Relaxed structures: SrCa2Ga

In SrCa2Ga, every Ga atom was replaced by Al, Si or Zn. Each began in the structure of SrCa2Ga, and the atoms and the lattice relaxed within its symmetry.

SrCa2Ga (P4/mmm), relaxed in PBEsol (our DFT code):
{"group": "P4/mmm", "cell": {"a": 3.731, "c": 9.833}, "sites": [["Ca", "2h", 0.5, 0.5, 0.3236], ["Ga", "1b", 0, 0, 0.5], ["Sr", "1a", 0, 0, 0]]}

SrCa2Ga (P4/mmm), relaxed in LDA (VASP):
{"group": "P4/mmm", "cell": {"a": 3.657, "c": 9.68}, "sites": [["Ca", "2h", 0.5, 0.5, 0.3235], ["Ga", "1b", 0, 0, 0.5], ["Sr", "1a", 0, 0, 0]]}

SrCa2Ga (P4/mmm), relaxed in r2SCAN+rVV10 (VASP):
{"group": "P4/mmm", "cell": {"a": 3.765, "c": 10.007}, "sites": [["Ca", "2h", 0.5, 0.5, 0.3254], ["Ga", "1b", 0, 0, 0.5], ["Sr", "1a", 0, 0, 0]]}

SrCa2Ga (P4/mmm), relaxed in OFR2 (VASP):
{"group": "P4/mmm", "cell": {"a": 3.744, "c": 9.864}, "sites": [["Ca", "2h", 0.5, 0.5, 0.3247], ["Ga", "1b", 0, 0, 0.5], ["Sr", "1a", 0, 0, 0]]}

SrCa2Ga (P4/mmm), relaxed in HSE06 (our DFT code):
{"group": "P4/mmm", "cell": {"a": 3.848, "c": 9.952}, "sites": [["Ca", "2h", 0.5, 0.5, 0.3261], ["Ga", "1b", 0, 0, 0.5], ["Sr", "1a", 0, 0, 0]]}

SrCa2Ga (P4/mmm), relaxed in HSE12s (our DFT code):
{"group": "P4/mmm", "cell": {"a": 3.856, "c": 10.005}, "sites": [["Ca", "2h", 0.5, 0.5, 0.3249], ["Ga", "1b", 0, 0, 0.5], ["Sr", "1a", 0, 0, 0]]}

SrCa2Al (P4/mmm), relaxed in PBEsol (our DFT code):
{"group": "P4/mmm", "cell": {"a": 3.776, "c": 9.838}, "sites": [["Al", "1b", 0, 0, 0.5], ["Ca", "2h", 0.5, 0.5, 0.3184], ["Sr", "1a", 0, 0, 0]]}

SrCa2Al (P4/mmm), relaxed in LDA (VASP):
{"group": "P4/mmm", "cell": {"a": 3.705, "c": 9.707}, "sites": [["Al", "1b", 0, 0, 0.5], ["Ca", "2h", 0.5, 0.5, 0.3173], ["Sr", "1a", 0, 0, 0]]}

SrCa2Al (P4/mmm), relaxed in r2SCAN+rVV10 (VASP):
{"group": "P4/mmm", "cell": {"a": 3.823, "c": 10.018}, "sites": [["Al", "1b", 0, 0, 0.5], ["Ca", "2h", 0.5, 0.5, 0.3202], ["Sr", "1a", 0, 0, 0]]}

SrCa2Al (P4/mmm), relaxed in OFR2 (VASP):
{"group": "P4/mmm", "cell": {"a": 3.81, "c": 9.862}, "sites": [["Al", "1b", 0, 0, 0.5], ["Ca", "2h", 0.5, 0.5, 0.3191], ["Sr", "1a", 0, 0, 0]]}

SrCa2Al (P4/mmm), relaxed in HSE06 (our DFT code):
{"group": "P4/mmm", "cell": {"a": 3.84, "c": 10.137}, "sites": [["Al", "1b", 0, 0, 0.5], ["Ca", "2h", 0.5, 0.5, 0.3195], ["Sr", "1a", 0, 0, 0]]}

SrCa2Al (P4/mmm), relaxed in HSE12s (our DFT code):
{"group": "P4/mmm", "cell": {"a": 3.848, "c": 10.173}, "sites": [["Al", "1b", 0, 0, 0.5], ["Ca", "2h", 0.5, 0.5, 0.3188], ["Sr", "1a", 0, 0, 0]]}

SrCa2Si (P4/mmm), relaxed in PBEsol (our DFT code):
{"group": "P4/mmm", "cell": {"a": 3.624, "c": 10.01}, "sites": [["Ca", "2h", 0.5, 0.5, 0.3284], ["Si", "1b", 0, 0, 0.5], ["Sr", "1a", 0, 0, 0]]}

SrCa2Si (P4/mmm), relaxed in LDA (VASP):
{"group": "P4/mmm", "cell": {"a": 3.562, "c": 9.872}, "sites": [["Ca", "2h", 0.5, 0.5, 0.3268], ["Si", "1b", 0, 0, 0.5], ["Sr", "1a", 0, 0, 0]]}

SrCa2Si (P4/mmm), relaxed in r2SCAN+rVV10 (VASP):
{"group": "P4/mmm", "cell": {"a": 3.67, "c": 10.187}, "sites": [["Ca", "2h", 0.5, 0.5, 0.3306], ["Si", "1b", 0, 0, 0.5], ["Sr", "1a", 0, 0, 0]]}

SrCa2Si (P4/mmm), relaxed in OFR2 (VASP):
{"group": "P4/mmm", "cell": {"a": 3.658, "c": 10.05}, "sites": [["Ca", "2h", 0.5, 0.5, 0.3294], ["Si", "1b", 0, 0, 0.5], ["Sr", "1a", 0, 0, 0]]}

SrCa2Si (P4/mmm), relaxed in HSE06 (our DFT code):
{"group": "P4/mmm", "cell": {"a": 3.687, "c": 10.244}, "sites": [["Ca", "2h", 0.5, 0.5, 0.3291], ["Si", "1b", 0, 0, 0.5], ["Sr", "1a", 0, 0, 0]]}

SrCa2Si (P4/mmm), relaxed in HSE12s (our DFT code):
{"group": "P4/mmm", "cell": {"a": 3.697, "c": 10.251}, "sites": [["Ca", "2h", 0.5, 0.5, 0.3292], ["Si", "1b", 0, 0, 0.5], ["Sr", "1a", 0, 0, 0]]}

SrCa2Zn (P4/mmm), relaxed in PBEsol (our DFT code):
{"group": "P4/mmm", "cell": {"a": 3.754, "c": 9.7}, "sites": [["Ca", "2h", 0.5, 0.5, 0.3227], ["Sr", "1a", 0, 0, 0], ["Zn", "1b", 0, 0, 0.5]]}

SrCa2Zn (P4/mmm), relaxed in LDA (VASP):
{"group": "P4/mmm", "cell": {"a": 3.684, "c": 9.479}, "sites": [["Ca", "2h", 0.5, 0.5, 0.3232], ["Sr", "1a", 0, 0, 0], ["Zn", "1b", 0, 0, 0.5]]}

SrCa2Zn (P4/mmm), relaxed in r2SCAN+rVV10 (VASP):
{"group": "P4/mmm", "cell": {"a": 3.793, "c": 9.895}, "sites": [["Ca", "2h", 0.5, 0.5, 0.3243], ["Sr", "1a", 0, 0, 0], ["Zn", "1b", 0, 0, 0.5]]}

SrCa2Zn (P4/mmm), relaxed in OFR2 (VASP):
{"group": "P4/mmm", "cell": {"a": 3.77, "c": 9.773}, "sites": [["Ca", "2h", 0.5, 0.5, 0.3236], ["Sr", "1a", 0, 0, 0], ["Zn", "1b", 0, 0, 0.5]]}

SrCa2Zn (P4/mmm), relaxed in HSE06 (our DFT code):
{"group": "P4/mmm", "cell": {"a": 3.832, "c": 10.108}, "sites": [["Ca", "2h", 0.5, 0.5, 0.3209], ["Sr", "1a", 0, 0, 0], ["Zn", "1b", 0, 0, 0.5]]}

SrCa2Zn (P4/mmm), relaxed in HSE12s (our DFT code):
{"group": "P4/mmm", "cell": {"a": 3.855, "c": 10.129}, "sites": [["Ca", "2h", 0.5, 0.5, 0.32], ["Sr", "1a", 0, 0, 0], ["Zn", "1b", 0, 0, 0.5]]}

SrCa2Si (P4/mmm), held on the lattice of SrCa2Ga, relaxed in r2SCAN (our DFT code):
{"group": "P4/mmm", "cell": {"a": 3.784, "c": 10.042}, "sites": [["Ca", "2h", 0.5, 0.5, 0.3326], ["Si", "1b", 0, 0, 0.5], ["Sr", "1a", 0, 0, 0]]}

SrCa2Si (P4/mmm), held on the lattice of SrCa2Ga, relaxed in PBEsol (our DFT code):
{"group": "P4/mmm", "cell": {"a": 3.731, "c": 9.833}, "sites": [["Ca", "2h", 0.5, 0.5, 0.3297], ["Si", "1b", 0, 0, 0.5], ["Sr", "1a", 0, 0, 0]]}

SrCa2Si (P4/mmm), held on the lattice of SrCa2Ga, relaxed in LDA (VASP):
{"group": "P4/mmm", "cell": {"a": 3.657, "c": 9.68}, "sites": [["Ca", "2h", 0.5, 0.5, 0.3283], ["Si", "1b", 0, 0, 0.5], ["Sr", "1a", 0, 0, 0]]}

SrCa2Si (P4/mmm), held on the lattice of SrCa2Ga, relaxed in r2SCAN+rVV10 (VASP):
{"group": "P4/mmm", "cell": {"a": 3.764, "c": 10.008}, "sites": [["Ca", "2h", 0.5, 0.5, 0.3312], ["Si", "1b", 0, 0, 0.5], ["Sr", "1a", 0, 0, 0]]}

SrCa2Si (P4/mmm), held on the lattice of SrCa2Ga, relaxed in OFR2 (VASP):
{"group": "P4/mmm", "cell": {"a": 3.744, "c": 9.863}, "sites": [["Ca", "2h", 0.5, 0.5, 0.3299], ["Si", "1b", 0, 0, 0.5], ["Sr", "1a", 0, 0, 0]]}

SrCa2Si (P4/mmm), held on the lattice of SrCa2Ga, relaxed in HSE06 (our DFT code):
{"group": "P4/mmm", "cell": {"a": 3.848, "c": 9.957}, "sites": [["Ca", "2h", 0.5, 0.5, 0.3315], ["Si", "1b", 0, 0, 0.5], ["Sr", "1a", 0, 0, 0]]}

SrCa2Si (P4/mmm), held on the lattice of SrCa2Ga, relaxed in HSE12s (our DFT code):
{"group": "P4/mmm", "cell": {"a": 3.855, "c": 10.007}, "sites": [["Ca", "2h", 0.5, 0.5, 0.3315], ["Si", "1b", 0, 0, 0.5], ["Sr", "1a", 0, 0, 0]]}
